Computed properties of WRuCo2 (I-4m2)

This crystal was modelled from WRuNi2 (I-4m2) by replacing Ni by Co.

Structure relaxed by r2SCAN in our DFT code. Also run on that structure: PBEsol+SOC (VASP). Relaxed separately: the hybrid HSE06 (our DFT code) and PBEsol (our DFT code).

Computing times, on virtual CPUs of a shared AMD EPYC server
Method | k-points | One run
r2SCAN (our DFT code) | 13×13×13 | 2.4 min on 1 CPU
PBEsol (our DFT code) | 13×13×13 | 88 s on 1 CPU
PBEsol+SOC (VASP) | 13×13×13 | not given
TASK (VASP) | 13×13×13 | not given
revTPSS (VASP) | 13×13×13 | not given
HSE06 (our DFT code) | 11×11×11 | 61 s on 12 CPUs
HSE12s (our DFT code) | 11×11×11 | 76 s on 12 CPUs
One run is the wall time to compute the 4-atom cell from scratch, at fixed geometry with those k-points, plus any analysis of its bands, orbitals and charges, which differs between methods.

r2SCAN tends to overstate a metal's moments. HSE06 tends to make a metal's bands too wide and its moments too large, so a GGA is often nearer to measurement. The density of states is a broadened average over interpolated bands, and can be 20% or more from the value at the Fermi level itself. Bulk WRuCo2 was computed with parallel spins. At its relaxed geometry under PBEsol, one antiparallel start ends within 15 meV per magnetic atom, so the true order is left open. That test may not hold for r2SCAN, which finds much larger moments.

Property | Method and value
Formation energy (eV/atom) | r2SCAN gives 0.102, PBEsol gives 0.015
Spin moment per atom (μB) | r2SCAN gives 0.70, HSE06 gives 0.92, PBEsol gives 0.35, PBEsol+SOC gives 0.42
Volume per atom (Å³) | r2SCAN gives 12.66, PBEsol gives 12.30
Bulk modulus (GPa) | PBEsol gives 292
Density of states at E_F (states/eV per atom) | r2SCAN gives 0.88, HSE06 gives 0.32, PBEsol gives 1.12, PBEsol+SOC gives 1.11
Shear modulus (GPa) | PBEsol gives 132
Debye temperature from elasticity (K) | PBEsol gives 449

It has no band gap in r2SCAN, and the states at the Fermi level are mainly Co d and Ru d. It has none in HSE06 or HSE12s either.

At 0 K, r2SCAN finds no imaginary vibration at the zone centre. In r2SCAN it is unstable against its elements.

The crystal is tetragonal (I-4m2). Its primitive cell in extended XYZ format, in Å:
4
Lattice="-1.845 1.845 3.72 1.845 -1.845 3.72 1.845 1.845 -3.72" pbc="T T T"
Co 0 0 3.72
Co 1.845 0 1.86
Ru 0 1.845 1.86
W 0 0 0